Relaxed structures: ZrNbMo2Si2

Superlattices of ZrNbMo2Si2 and ZrNbMo2Ge2 were built with (100) interfaces. Each has n planes of Si and then n of Ge, and n was varied. Indices refer to the conventional cell of the ordered crystal (Pmn21). Each stands free: its atoms and lattice relaxed, so the two kinds of layer share one in-plane lattice. The two pure crystals are given unstrained, in the same structure.

ZrNbMo2Si2 (Pmn21), relaxed in r2SCAN+D3(BJ)-ATM:
{"group": "Pmn2_1", "cell": {"a": 3.447, "b": 6.855, "c": 8.129}, "sites": [["Mo", "2a", 0, 0.3858, 0.0622], ["Mo", "2a", 0, 0.8827, 0.4385], ["Nb", "2a", 0, 0.2914, 0.6684], ["Si", "2a", 0, 0.5122, 0.3594], ["Si", "2a", 0, 0.9989, 0.138], ["Zr", "2a", 0, 0.7904, 0.8335]]}

ZrNbMo2Si2 (Pmn21), relaxed in HISS:
{"group": "Pmn2_1", "cell": {"a": 3.436, "b": 6.823, "c": 8.098}, "sites": [["Mo", "2a", 0, 0.3858, 0.0615], ["Mo", "2a", 0, 0.8821, 0.4396], ["Nb", "2a", 0, 0.2942, 0.668], ["Si", "2a", 0, 0.5112, 0.3596], ["Si", "2a", 0, 0.9975, 0.1381], ["Zr", "2a", 0, 0.7921, 0.8332]]}

ZrNbMo2SiGe (Pm), 1 + 1 superlattice, relaxed in PBEsol:
{"group": "Pm", "cell": {"a": 6.868, "b": 3.45, "c": 8.175, "beta": 90.02}, "sites": [["Ge", "1b", 0.2583, 0.5, 0.8594], ["Ge", "1b", 0.7474, 0.5, 0.6391], ["Mo", "1a", 0.3689, 0, 0.0663], ["Mo", "1a", 0.8715, 0, 0.4341], ["Mo", "1b", 0.1362, 0.5, 0.5587], ["Mo", "1b", 0.6325, 0.5, 0.9422], ["Nb", "1a", 0.4539, 0, 0.6642], ["Nb", "1b", 0.0412, 0.5, 0.1708], ["Si", "1a", 0.2403, 0, 0.3581], ["Si", "1a", 0.7524, 0, 0.1389], ["Zr", "1a", 0.9557, 0, 0.8361], ["Zr", "1b", 0.5416, 0.5, 0.332]]}

ZrNbMo2SiGe (Pm), 1 + 1 superlattice, relaxed in r2SCAN+D3(BJ)-ATM:
{"group": "Pm", "cell": {"a": 6.883, "b": 3.471, "c": 8.201, "beta": 90.01}, "sites": [["Ge", "1b", 0.2584, 0.5, 0.8597], ["Ge", "1b", 0.747, 0.5, 0.639], ["Mo", "1a", 0.3684, 0, 0.0658], ["Mo", "1a", 0.8711, 0, 0.4346], ["Mo", "1b", 0.137, 0.5, 0.5582], ["Mo", "1b", 0.633, 0.5, 0.9431], ["Nb", "1a", 0.4533, 0, 0.6638], ["Nb", "1b", 0.0416, 0.5, 0.1711], ["Si", "1a", 0.24, 0, 0.3581], ["Si", "1a", 0.7529, 0, 0.1388], ["Zr", "1a", 0.9555, 0, 0.8361], ["Zr", "1b", 0.5418, 0.5, 0.3317]]}

ZrNbMo2SiGe (Pm), 1 + 1 superlattice, relaxed in HISS:
{"group": "Pm", "cell": {"a": 6.844, "b": 3.464, "c": 8.164, "beta": 90.03}, "sites": [["Ge", "1a", 0.2574, 0, 0.1399], ["Ge", "1a", 0.7458, 0, 0.361], ["Mo", "1a", 0.1372, 0, 0.4422], ["Mo", "1a", 0.6324, 0, 0.0556], ["Mo", "1b", 0.3681, 0.5, 0.9352], ["Mo", "1b", 0.8711, 0.5, 0.5643], ["Nb", "1a", 0.0449, 0, 0.8296], ["Nb", "1b", 0.4502, 0.5, 0.3368], ["Si", "1b", 0.2408, 0.5, 0.6416], ["Si", "1b", 0.7542, 0.5, 0.8612], ["Zr", "1a", 0.5437, 0, 0.6684], ["Zr", "1b", 0.9541, 0.5, 0.1643]]}

ZrNbMo2SiGe (Pm), 1 + 1 superlattice, relaxed in HSE06:
{"group": "Pm", "cell": {"a": 6.875, "b": 3.465, "c": 8.19, "beta": 90.02}, "sites": [["Ge", "1a", 0.2579, 0, 0.1403], ["Ge", "1a", 0.746, 0, 0.3608], ["Mo", "1a", 0.1367, 0, 0.4421], ["Mo", "1a", 0.6322, 0, 0.056], ["Mo", "1b", 0.3689, 0.5, 0.9346], ["Mo", "1b", 0.8717, 0.5, 0.5648], ["Nb", "1a", 0.0432, 0, 0.8294], ["Nb", "1b", 0.4515, 0.5, 0.3369], ["Si", "1b", 0.2405, 0.5, 0.642], ["Si", "1b", 0.754, 0.5, 0.861], ["Zr", "1a", 0.5428, 0, 0.6683], ["Zr", "1b", 0.9545, 0.5, 0.1639]]}

ZrNbMo2SiGe (P21), 2 + 2 superlattice, relaxed in PBEsol:
{"group": "P2_1", "cell": {"a": 6.862, "b": 8.165, "c": 6.914, "beta": 90.01}, "sites": [["Ge", "2a", 0.0077, 0.8584, 0.6254], ["Ge", "2a", 0.4968, 0.6391, 0.6252], ["Mo", "2a", 0.116, 0.0639, 0.8784], ["Mo", "2a", 0.1167, 0.0602, 0.3712], ["Mo", "2a", 0.3807, 0.94, 0.6297], ["Mo", "2a", 0.3809, 0.9372, 0.1206], ["Nb", "2a", 0.206, 0.6666, 0.8793], ["Nb", "2a", 0.2067, 0.6691, 0.3703], ["Si", "2a", 0.0099, 0.8592, 0.1243], ["Si", "2a", 0.4976, 0.639, 0.1245], ["Zr", "2a", 0.2928, 0.3325, 0.6279], ["Zr", "2a", 0.2933, 0.3347, 0.1224]]}

ZrNbMo2SiGe (P21), 2 + 2 superlattice, relaxed in r2SCAN+D3(BJ)-ATM:
{"group": "P2_1", "cell": {"a": 6.88, "b": 8.191, "c": 6.953, "beta": 90.01}, "sites": [["Ge", "2a", 0.0078, 0.8586, 0.6254], ["Ge", "2a", 0.4965, 0.6391, 0.6252], ["Mo", "2a", 0.1153, 0.0635, 0.8784], ["Mo", "2a", 0.116, 0.0598, 0.3711], ["Mo", "2a", 0.3811, 0.9407, 0.6297], ["Mo", "2a", 0.3813, 0.9376, 0.1207], ["Nb", "2a", 0.2056, 0.6666, 0.8794], ["Nb", "2a", 0.2064, 0.6691, 0.3701], ["Si", "2a", 0.0102, 0.8593, 0.1243], ["Si", "2a", 0.4972, 0.6387, 0.1245], ["Zr", "2a", 0.2929, 0.3324, 0.6281], ["Zr", "2a", 0.2934, 0.3345, 0.1222]]}

ZrNbMo2SiGe (P21), 2 + 2 superlattice, relaxed in HISS:
{"group": "P2_1", "cell": {"a": 6.844, "b": 8.155, "c": 6.934, "beta": 90.01}, "sites": [["Ge", "2a", 0.0069, 0.8591, 0.6252], ["Ge", "2a", 0.4956, 0.6391, 0.6252], ["Mo", "2a", 0.115, 0.0627, 0.8782], ["Mo", "2a", 0.1157, 0.0594, 0.3712], ["Mo", "2a", 0.3806, 0.9416, 0.6291], ["Mo", "2a", 0.3808, 0.9387, 0.1212], ["Nb", "2a", 0.2025, 0.6662, 0.8789], ["Nb", "2a", 0.2037, 0.6685, 0.3706], ["Si", "2a", 0.0092, 0.8595, 0.1245], ["Si", "2a", 0.4962, 0.6385, 0.1246], ["Zr", "2a", 0.2946, 0.3323, 0.6278], ["Zr", "2a", 0.2953, 0.3344, 0.1225]]}

ZrNbMo2SiGe (P21), 2 + 2 superlattice, relaxed in HSE06:
{"group": "P2_1", "cell": {"a": 6.873, "b": 8.18, "c": 6.94, "beta": 90.01}, "sites": [["Ge", "2a", 0.0073, 0.8587, 0.6253], ["Ge", "2a", 0.4958, 0.6392, 0.6252], ["Mo", "2a", 0.1156, 0.0631, 0.8784], ["Mo", "2a", 0.1163, 0.0596, 0.3711], ["Mo", "2a", 0.3804, 0.9412, 0.6295], ["Mo", "2a", 0.3806, 0.9382, 0.1209], ["Nb", "2a", 0.2039, 0.6664, 0.8792], ["Nb", "2a", 0.2049, 0.6687, 0.3703], ["Si", "2a", 0.0096, 0.8593, 0.1244], ["Si", "2a", 0.4964, 0.6387, 0.1246], ["Zr", "2a", 0.2939, 0.3324, 0.628], ["Zr", "2a", 0.2944, 0.3345, 0.1223]]}

ZrNbMo2Ge2 (Pmn21), relaxed in PBEsol:
{"group": "Pmn2_1", "cell": {"a": 3.47, "b": 6.901, "c": 8.238}, "sites": [["Ge", "2a", 0, 0.5056, 0.359], ["Ge", "2a", 0, 0.9956, 0.1391], ["Mo", "2a", 0, 0.3821, 0.0625], ["Mo", "2a", 0, 0.8785, 0.4381], ["Nb", "2a", 0, 0.2959, 0.6678], ["Zr", "2a", 0, 0.7957, 0.8336]]}

ZrNbMo2Ge2 (Pmn21), relaxed in r2SCAN+D3(BJ)-ATM:
{"group": "Pmn2_1", "cell": {"a": 3.494, "b": 6.916, "c": 8.267}, "sites": [["Ge", "2a", 0, 0.5057, 0.3591], ["Ge", "2a", 0, 0.9951, 0.139], ["Mo", "2a", 0, 0.3829, 0.062], ["Mo", "2a", 0, 0.8791, 0.4388], ["Nb", "2a", 0, 0.2966, 0.6677], ["Zr", "2a", 0, 0.7959, 0.8334]]}

ZrNbMo2Ge2 (Pmn21), relaxed in HISS:
{"group": "Pmn2_1", "cell": {"a": 3.488, "b": 6.873, "c": 8.228}, "sites": [["Ge", "2a", 0, 0.5053, 0.3594], ["Ge", "2a", 0, 0.9941, 0.139], ["Mo", "2a", 0, 0.3835, 0.0615], ["Mo", "2a", 0, 0.8792, 0.44], ["Nb", "2a", 0, 0.3001, 0.6666], ["Zr", "2a", 0, 0.7976, 0.8335]]}

ZrNbMo2Ge2 (Pmn21), relaxed in HSE06:
{"group": "Pmn2_1", "cell": {"a": 3.489, "b": 6.907, "c": 8.254}, "sites": [["Ge", "2a", 0, 0.5054, 0.3591], ["Ge", "2a", 0, 0.9942, 0.1392], ["Mo", "2a", 0, 0.3824, 0.0617], ["Mo", "2a", 0, 0.8785, 0.4395], ["Nb", "2a", 0, 0.2984, 0.6669], ["Zr", "2a", 0, 0.7968, 0.8335]]}
